Monoclinic Ga5AlP5N from first principles

This crystal was built from Ga5AlN6 (Cm; itself made from GaN by substitution) by replacing 83.3% of the N by P in an ordered pattern.

The geometry is from PBEsol (VASP, 520 eV cutoff) under symmetry constraints. Values from the machine-learned potential SevenNet-l3i5 follow a separate relaxation.

Computing times, on virtual CPUs of a shared server
Method | k-points | One run
PBEsol (VASP) | 9×9×4 | 3.3 min on 6 CPUs
SevenNet-l3i5 | n/a | under 1 s on 1 CPU
One run is the wall time to compute the 12-atom cell from scratch, at fixed geometry with those k-points, plus any analysis of its bands, orbitals and charges, which differs between methods.

The formation energy's elemental references include orthorhombic P.

The crystal is monoclinic (Cm). Its primitive cell in POSCAR format:
Ga5AlP5N
1.0
0 -3.7088 0
-6.9434 -1.8544 0.0283
2.3852 0 -8.5323
P N Al Ga
5 1 1 5
Direct
0.152 0.6959 0.8109
0.7593 0.4814 0.1037
0.4921 0.0158 0.1681
0.8143 0.3713 0.4838
0.4361 0.1279 0.7551
0.0965 0.807 0.428
0.61 0.78 0.3197
0.277 0.446 0.9384
0.5558 0.8884 0.8969
0.89 0.22 0.2184
0.9596 0.0808 0.5889
0.2073 0.5855 0.5381

Al has 2 N at 2.07 and 2 P at 2.38 to 2.41 Å.

At 0 K, SevenNet-l3i5 finds no imaginary vibration in a supercell of 24 atoms. Its PBEsol energy of mixing from Ga5AlN6 and Ga5AlP6 in the Cm structure is +80 meV/atom.

Property | Method and value
Band gap (eV) | PBEsol gives 0.19
Formation energy (eV/atom) | PBEsol gives −0.403, SevenNet-l3i5 gives −0.384
Volume per atom (Å³) | PBEsol gives 18.29, SevenNet-l3i5 gives 18.88
Bulk modulus (GPa) | SevenNet-l3i5 gives 82

The PBEsol gap is so narrow that the bands may be crossed or inverted.